Relaxed structures: Sn5GeAs6

In Sn5GeAs6, every Ge atom was replaced by Si or Pb. Each began in the structure of Sn5GeAs6, and the atoms and the lattice relaxed within its symmetry.

Sn5GeAs6 (Cm), relaxed in BEEF-vdW (VASP):
{"group": "Cm", "cell": {"a": 16.992, "b": 4.104, "c": 10.325, "beta": 99.85}, "sites": [["As", "2a", 0.0314, 0, 0.3348], ["As", "2a", 0.1441, 0.5, 0.6958], ["As", "2a", 0.1727, 0.5, 0.0539], ["As", "2a", 0.3391, 0, 0.9615], ["As", "2a", 0.3408, 0, 0.3], ["As", "2a", 0.4691, 0.5, 0.6563], ["Ge", "2a", 0.2481, 0.5, 0.2847], ["Sn", "2a", 0.0767, 0, 0.095], ["Sn", "2a", 0.1271, 0.5, 0.4298], ["Sn", "2a", 0.2478, 0, 0.7216], ["Sn", "2a", 0.3726, 0, 0.5645], ["Sn", "2a", 0.4303, 0.5, 0.9021]]}

Sn5GeAs6 (Cm), relaxed in r2SCAN+rVV10 (our DFT code):
{"group": "Cm", "cell": {"a": 16.344, "b": 4.023, "c": 10.03, "beta": 98.51}, "sites": [["As", "2a", 0.0299, 0, 0.3368], ["As", "2a", 0.1404, 0.5, 0.6983], ["As", "2a", 0.1753, 0.5, 0.0523], ["As", "2a", 0.337, 0, 0.9631], ["As", "2a", 0.3443, 0, 0.2978], ["As", "2a", 0.4701, 0.5, 0.6537], ["Ge", "2a", 0.2505, 0.5, 0.2833], ["Sn", "2a", 0.0771, 0, 0.0942], ["Sn", "2a", 0.1265, 0.5, 0.4312], ["Sn", "2a", 0.2455, 0, 0.7234], ["Sn", "2a", 0.3728, 0, 0.5631], ["Sn", "2a", 0.4306, 0.5, 0.9027]]}

Sn5GeAs6 (Cm), relaxed in HSE06+D3(BJ) (our DFT code):
{"group": "Cm", "cell": {"a": 15.632, "b": 3.995, "c": 9.768, "beta": 96.35}, "sites": [["As", "2a", 0.0263, 0, 0.3408], ["As", "2a", 0.1328, 0.5, 0.7039], ["As", "2a", 0.1796, 0.5, 0.0467], ["As", "2a", 0.332, 0, 0.9677], ["As", "2a", 0.3524, 0, 0.292], ["As", "2a", 0.4733, 0.5, 0.651], ["Ge", "2a", 0.2555, 0.5, 0.2797], ["Sn", "2a", 0.0781, 0, 0.0935], ["Sn", "2a", 0.1257, 0.5, 0.4333], ["Sn", "2a", 0.2408, 0, 0.7262], ["Sn", "2a", 0.3739, 0, 0.5608], ["Sn", "2a", 0.4297, 0.5, 0.9045]]}

Sn5SiAs6 (Cm), relaxed in rVV10 (our DFT code):
{"group": "Cm", "cell": {"a": 16.434, "b": 4.106, "c": 10.176, "beta": 97.8}, "sites": [["As", "2a", 0.0283, 0, 0.3381], ["As", "2a", 0.1373, 0.5, 0.6983], ["As", "2a", 0.1797, 0.5, 0.0545], ["As", "2a", 0.3366, 0, 0.9676], ["As", "2a", 0.341, 0, 0.2946], ["As", "2a", 0.4721, 0.5, 0.6512], ["Si", "2a", 0.2504, 0.5, 0.2793], ["Sn", "2a", 0.0786, 0, 0.095], ["Sn", "2a", 0.1276, 0.5, 0.4288], ["Sn", "2a", 0.244, 0, 0.7269], ["Sn", "2a", 0.3727, 0, 0.5624], ["Sn", "2a", 0.4316, 0.5, 0.9033]]}

Sn5SiAs6 (Cm), relaxed in HSE06+D3(BJ) (our DFT code):
{"group": "Cm", "cell": {"a": 15.642, "b": 3.969, "c": 9.771, "beta": 96.63}, "sites": [["As", "2a", 0.0265, 0, 0.3408], ["As", "2a", 0.1328, 0.5, 0.7022], ["As", "2a", 0.1821, 0.5, 0.0514], ["As", "2a", 0.3342, 0, 0.9682], ["As", "2a", 0.3459, 0, 0.2924], ["As", "2a", 0.4733, 0.5, 0.6482], ["Si", "2a", 0.2533, 0.5, 0.2788], ["Sn", "2a", 0.0792, 0, 0.0951], ["Sn", "2a", 0.1273, 0.5, 0.4316], ["Sn", "2a", 0.2413, 0, 0.7279], ["Sn", "2a", 0.3724, 0, 0.5606], ["Sn", "2a", 0.4318, 0.5, 0.9027]]}

Sn5PbAs6 (Cm), relaxed in rVV10 (our DFT code):
{"group": "Cm", "cell": {"a": 16.683, "b": 4.205, "c": 10.203, "beta": 97.09}, "sites": [["As", "2a", 0.0282, 0, 0.3393], ["As", "2a", 0.1395, 0.5, 0.708], ["As", "2a", 0.1641, 0.5, 0.0273], ["As", "2a", 0.3296, 0, 0.9651], ["As", "2a", 0.3699, 0, 0.2973], ["As", "2a", 0.4713, 0.5, 0.6632], ["Pb", "2a", 0.2586, 0.5, 0.277], ["Sn", "2a", 0.0721, 0, 0.0892], ["Sn", "2a", 0.1208, 0.5, 0.4383], ["Sn", "2a", 0.2438, 0, 0.7216], ["Sn", "2a", 0.3786, 0, 0.5646], ["Sn", "2a", 0.4235, 0.5, 0.9092]]}

Sn5PbAs6 (Cm), relaxed in BEEF-vdW (VASP):
{"group": "Cm", "cell": {"a": 17.147, "b": 4.181, "c": 10.333, "beta": 98.96}, "sites": [["As", "2a", 0.031, 0, 0.3375], ["As", "2a", 0.145, 0.5, 0.7025], ["As", "2a", 0.1607, 0.5, 0.032], ["As", "2a", 0.3333, 0, 0.9602], ["As", "2a", 0.3642, 0, 0.3027], ["As", "2a", 0.4683, 0.5, 0.6649], ["Pb", "2a", 0.2554, 0.5, 0.2802], ["Sn", "2a", 0.0716, 0, 0.0911], ["Sn", "2a", 0.1223, 0.5, 0.4366], ["Sn", "2a", 0.2469, 0, 0.7187], ["Sn", "2a", 0.3768, 0, 0.5664], ["Sn", "2a", 0.4244, 0.5, 0.907]]}

Sn5PbAs6 (Cm), relaxed in r2SCAN+rVV10 (our DFT code):
{"group": "Cm", "cell": {"a": 16.526, "b": 4.092, "c": 10.049, "beta": 97.76}, "sites": [["As", "2a", 0.0298, 0, 0.34], ["As", "2a", 0.142, 0.5, 0.704], ["As", "2a", 0.1632, 0.5, 0.0323], ["As", "2a", 0.331, 0, 0.9608], ["As", "2a", 0.3666, 0, 0.3], ["As", "2a", 0.4697, 0.5, 0.6628], ["Pb", "2a", 0.257, 0.5, 0.2798], ["Sn", "2a", 0.0716, 0, 0.0912], ["Sn", "2a", 0.122, 0.5, 0.4376], ["Sn", "2a", 0.2451, 0, 0.719], ["Sn", "2a", 0.3775, 0, 0.5649], ["Sn", "2a", 0.4244, 0.5, 0.9076]]}

Sn5PbAs6 (Cm), relaxed in HSE06+D3(BJ) (our DFT code):
{"group": "Cm", "cell": {"a": 15.83, "b": 4.057, "c": 9.809, "beta": 95.8}, "sites": [["As", "2a", 0.0258, 0, 0.3426], ["As", "2a", 0.135, 0.5, 0.7088], ["As", "2a", 0.1683, 0.5, 0.03], ["As", "2a", 0.3267, 0, 0.9643], ["As", "2a", 0.3731, 0, 0.2946], ["As", "2a", 0.4737, 0.5, 0.6591], ["Pb", "2a", 0.2606, 0.5, 0.2787], ["Sn", "2a", 0.0725, 0, 0.0906], ["Sn", "2a", 0.1201, 0.5, 0.4397], ["Sn", "2a", 0.2412, 0, 0.7209], ["Sn", "2a", 0.3791, 0, 0.5627], ["Sn", "2a", 0.4238, 0.5, 0.9079]]}

Sn5PbAs6 (Cm), held on the lattice of Sn5GeAs6, relaxed in r2SCAN+D3(BJ) (our DFT code):
{"group": "Cm", "cell": {"a": 16.373, "b": 4.018, "c": 10.029, "beta": 98.68}, "sites": [["As", "2a", 0.0281, 0, 0.3372], ["As", "2a", 0.1401, 0.5, 0.7028], ["As", "2a", 0.1636, 0.5, 0.0315], ["As", "2a", 0.3304, 0, 0.9615], ["As", "2a", 0.3685, 0, 0.3011], ["As", "2a", 0.4715, 0.5, 0.6658], ["Pb", "2a", 0.2572, 0.5, 0.2808], ["Sn", "2a", 0.0717, 0, 0.0916], ["Sn", "2a", 0.1221, 0.5, 0.4371], ["Sn", "2a", 0.2448, 0, 0.7177], ["Sn", "2a", 0.3775, 0, 0.5654], ["Sn", "2a", 0.4244, 0.5, 0.9075]]}

Sn5PbAs6 (Cm), held on the lattice of Sn5GeAs6, relaxed in rVV10 (our DFT code):
{"group": "Cm", "cell": {"a": 16.432, "b": 4.138, "c": 10.17, "beta": 97.55}, "sites": [["As", "2a", 0.0267, 0, 0.3379], ["As", "2a", 0.1365, 0.5, 0.7077], ["As", "2a", 0.1653, 0.5, 0.0266], ["As", "2a", 0.3282, 0, 0.9659], ["As", "2a", 0.3728, 0, 0.2973], ["As", "2a", 0.4731, 0.5, 0.6648], ["Pb", "2a", 0.2594, 0.5, 0.2775], ["Sn", "2a", 0.0723, 0, 0.0898], ["Sn", "2a", 0.1213, 0.5, 0.4388], ["Sn", "2a", 0.2428, 0, 0.7208], ["Sn", "2a", 0.3784, 0, 0.5641], ["Sn", "2a", 0.4233, 0.5, 0.9088]]}

Sn5PbAs6 (Cm), held on the lattice of Sn5GeAs6, relaxed in HSE06+D3(BJ) (our DFT code):
{"group": "Cm", "cell": {"a": 15.627, "b": 3.996, "c": 9.768, "beta": 96.3}, "sites": [["As", "2a", 0.0247, 0, 0.3421], ["As", "2a", 0.1326, 0.5, 0.7097], ["As", "2a", 0.1688, 0.5, 0.0285], ["As", "2a", 0.326, 0, 0.9659], ["As", "2a", 0.3754, 0, 0.2936], ["As", "2a", 0.475, 0.5, 0.6598], ["Pb", "2a", 0.2611, 0.5, 0.2785], ["Sn", "2a", 0.0724, 0, 0.0915], ["Sn", "2a", 0.1211, 0.5, 0.4408], ["Sn", "2a", 0.2406, 0, 0.7208], ["Sn", "2a", 0.3784, 0, 0.5615], ["Sn", "2a", 0.4238, 0.5, 0.9073]]}
